Relaxed structures: WReSe4

Hydrostatic pressure was applied to WReSe4. The atoms and the lattice relaxed at each pressure.

WReSe4 (P21/m), at 2 GPa, relaxed in PBE+D3(BJ) (VASP):
{"group": "P2_1/m", "cell": {"a": 5.863, "b": 3.259, "c": 12.307, "beta": 96.36}, "sites": [["Re", "2e", 0.3069, 0.75, 0.5032], ["Se", "2e", 0.0467, 0.25, 0.3878], ["Se", "2e", 0.1154, 0.75, 0.1542], ["Se", "2e", 0.3957, 0.75, 0.8853], ["Se", "2e", 0.456, 0.25, 0.6497], ["W", "2e", 0.1936, 0.25, 0.0073]]}

WReSe4 (P21/m), at 2 GPa, relaxed in optB88-vdW (CP2K):
{"group": "P2_1/m", "cell": {"a": 5.909, "b": 3.319, "c": 12.773, "beta": 95.45}, "sites": [["Re", "2e", 0.308, 0.75, 0.5032], ["Se", "2e", 0.0529, 0.25, 0.3911], ["Se", "2e", 0.114, 0.75, 0.1494], ["Se", "2e", 0.3983, 0.75, 0.8892], ["Se", "2e", 0.4502, 0.25, 0.6449], ["W", "2e", 0.1911, 0.25, 0.0068]]}

WReSe4 (P21/m), at 4 GPa, relaxed in PBE+D3(BJ) (VASP):
{"group": "P2_1/m", "cell": {"a": 5.837, "b": 3.242, "c": 12.1, "beta": 96.64}, "sites": [["Re", "2e", 0.3069, 0.75, 0.5032], ["Se", "2e", 0.0446, 0.25, 0.3857], ["Se", "2e", 0.116, 0.75, 0.1568], ["Se", "2e", 0.3942, 0.75, 0.8831], ["Se", "2e", 0.4573, 0.25, 0.6524], ["W", "2e", 0.1944, 0.25, 0.0075]]}

WReSe4 (P21/m), at 4 GPa, relaxed in optB88-vdW (CP2K):
{"group": "P2_1/m", "cell": {"a": 5.882, "b": 3.301, "c": 12.506, "beta": 95.87}, "sites": [["Re", "2e", 0.3079, 0.75, 0.5033], ["Se", "2e", 0.0505, 0.25, 0.3887], ["Se", "2e", 0.1151, 0.75, 0.1525], ["Se", "2e", 0.3964, 0.75, 0.8867], ["Se", "2e", 0.4522, 0.25, 0.6481], ["W", "2e", 0.192, 0.25, 0.0072]]}

WReSe4 (P21/m), at 6 GPa, relaxed in PBE+D3(BJ) (VASP):
{"group": "P2_1/m", "cell": {"a": 5.813, "b": 3.227, "c": 11.939, "beta": 96.9}, "sites": [["Re", "2e", 0.3068, 0.75, 0.5031], ["Se", "2e", 0.0428, 0.25, 0.3839], ["Se", "2e", 0.1166, 0.75, 0.1587], ["Se", "2e", 0.3929, 0.75, 0.8814], ["Se", "2e", 0.4584, 0.25, 0.6545], ["W", "2e", 0.1951, 0.25, 0.0077]]}

WReSe4 (P21/m), at 6 GPa, relaxed in optB88-vdW (CP2K):
{"group": "P2_1/m", "cell": {"a": 5.858, "b": 3.285, "c": 12.311, "beta": 96.2}, "sites": [["Re", "2e", 0.3078, 0.75, 0.5032], ["Se", "2e", 0.0482, 0.25, 0.3868], ["Se", "2e", 0.1161, 0.75, 0.1549], ["Se", "2e", 0.3948, 0.75, 0.8849], ["Se", "2e", 0.4533, 0.25, 0.6504], ["W", "2e", 0.1926, 0.25, 0.0074]]}
